Relaxed structures: Ga4AlN2As3

Biaxial strain was applied to Ga4AlN2As3 in the (0001) plane. Positive strain is tensile. Indices refer to the conventional cell of the ordered crystal (R3m). The atoms and the rest of the lattice relaxed, so that the only stress is the imposed one.

Ga4AlN2As3 (R3m), -1% biaxial strain in the (0001) plane, relaxed in r2SCAN (VASP):
{"group": "R3m", "cell": {"a": 3.635, "c": 45.753}, "sites": [["Al", "3a", 0, 0, 0.1873], ["As", "3a", 0, 0, 0.0574], ["As", "3a", 0, 0, 0.2407], ["As", "3a", 0, 0, 0.6491], ["Ga", "3a", 0, 0, 0.0048], ["Ga", "3a", 0, 0, 0.4136], ["Ga", "3a", 0, 0, 0.5963], ["Ga", "3a", 0, 0, 0.8009], ["N", "3a", 0, 0, 0.4561], ["N", "3a", 0, 0, 0.8438]]}

Ga4AlN2As3 (R3m), -1% biaxial strain in the (0001) plane, relaxed in PBEsol (Quantum ESPRESSO):
{"group": "R3m", "cell": {"a": 3.623, "c": 45.894}, "sites": [["Al", "3a", 0, 0, 0.8132], ["As", "3a", 0, 0, 0.351], ["As", "3a", 0, 0, 0.7596], ["As", "3a", 0, 0, 0.9426], ["Ga", "3a", 0, 0, 0.1992], ["Ga", "3a", 0, 0, 0.4037], ["Ga", "3a", 0, 0, 0.5859], ["Ga", "3a", 0, 0, 0.9948], ["N", "3a", 0, 0, 0.1564], ["N", "3a", 0, 0, 0.5436]]}

Ga4AlN2As3 (R3m), +1% biaxial strain in the (0001) plane, relaxed in r2SCAN (VASP):
{"group": "R3m", "cell": {"a": 3.708, "c": 45.312}, "sites": [["Al", "3a", 0, 0, 0.8126], ["As", "3a", 0, 0, 0.3506], ["As", "3a", 0, 0, 0.7588], ["As", "3a", 0, 0, 0.9424], ["Ga", "3a", 0, 0, 0.1991], ["Ga", "3a", 0, 0, 0.4041], ["Ga", "3a", 0, 0, 0.5869], ["Ga", "3a", 0, 0, 0.9956], ["N", "3a", 0, 0, 0.1561], ["N", "3a", 0, 0, 0.5439]]}

Ga4AlN2As3 (R3m), +1% biaxial strain in the (0001) plane, relaxed in PBEsol (Quantum ESPRESSO):
{"group": "R3m", "cell": {"a": 3.696, "c": 45.421}, "sites": [["Al", "3a", 0, 0, 0.8132], ["As", "3a", 0, 0, 0.3507], ["As", "3a", 0, 0, 0.7591], ["As", "3a", 0, 0, 0.9423], ["Ga", "3a", 0, 0, 0.1992], ["Ga", "3a", 0, 0, 0.404], ["Ga", "3a", 0, 0, 0.5863], ["Ga", "3a", 0, 0, 0.9953], ["N", "3a", 0, 0, 0.1562], ["N", "3a", 0, 0, 0.5436]]}

Ga4AlN2As3 (R3m), +2% biaxial strain in the (0001) plane, relaxed in r2SCAN (VASP):
{"group": "R3m", "cell": {"a": 3.745, "c": 45.098}, "sites": [["Al", "3a", 0, 0, 0.8126], ["As", "3a", 0, 0, 0.3504], ["As", "3a", 0, 0, 0.7585], ["As", "3a", 0, 0, 0.9422], ["Ga", "3a", 0, 0, 0.1991], ["Ga", "3a", 0, 0, 0.4042], ["Ga", "3a", 0, 0, 0.5872], ["Ga", "3a", 0, 0, 0.9958], ["N", "3a", 0, 0, 0.156], ["N", "3a", 0, 0, 0.5439]]}

Ga4AlN2As3 (R3m), +2% biaxial strain in the (0001) plane, relaxed in PBEsol (Quantum ESPRESSO):
{"group": "R3m", "cell": {"a": 3.732, "c": 45.203}, "sites": [["Al", "3a", 0, 0, 0.1869], ["As", "3a", 0, 0, 0.0578], ["As", "3a", 0, 0, 0.2412], ["As", "3a", 0, 0, 0.6495], ["Ga", "3a", 0, 0, 0.0044], ["Ga", "3a", 0, 0, 0.4134], ["Ga", "3a", 0, 0, 0.5958], ["Ga", "3a", 0, 0, 0.8008], ["N", "3a", 0, 0, 0.4564], ["N", "3a", 0, 0, 0.8439]]}

Ga4AlN2As3 (R3m), +2% biaxial strain in the (0001) plane, other dimensions held, relaxed in r2SCAN (VASP):
{"group": "R3m", "cell": {"a": 3.745, "c": 45.536}, "sites": [["Al", "3a", 0, 0, 0.8126], ["As", "3a", 0, 0, 0.3504], ["As", "3a", 0, 0, 0.7586], ["As", "3a", 0, 0, 0.9423], ["Ga", "3a", 0, 0, 0.1991], ["Ga", "3a", 0, 0, 0.4041], ["Ga", "3a", 0, 0, 0.587], ["Ga", "3a", 0, 0, 0.9957], ["N", "3a", 0, 0, 0.1562], ["N", "3a", 0, 0, 0.5441]]}

Ga4AlN2As3 (R3m), +2% biaxial strain in the (0001) plane, other dimensions held, relaxed in PBEsol (Quantum ESPRESSO):
{"group": "R3m", "cell": {"a": 3.732, "c": 45.665}, "sites": [["Al", "3a", 0, 0, 0.187], ["As", "3a", 0, 0, 0.0577], ["As", "3a", 0, 0, 0.2412], ["As", "3a", 0, 0, 0.6495], ["Ga", "3a", 0, 0, 0.0046], ["Ga", "3a", 0, 0, 0.4135], ["Ga", "3a", 0, 0, 0.596], ["Ga", "3a", 0, 0, 0.8008], ["N", "3a", 0, 0, 0.4562], ["N", "3a", 0, 0, 0.8437]]}
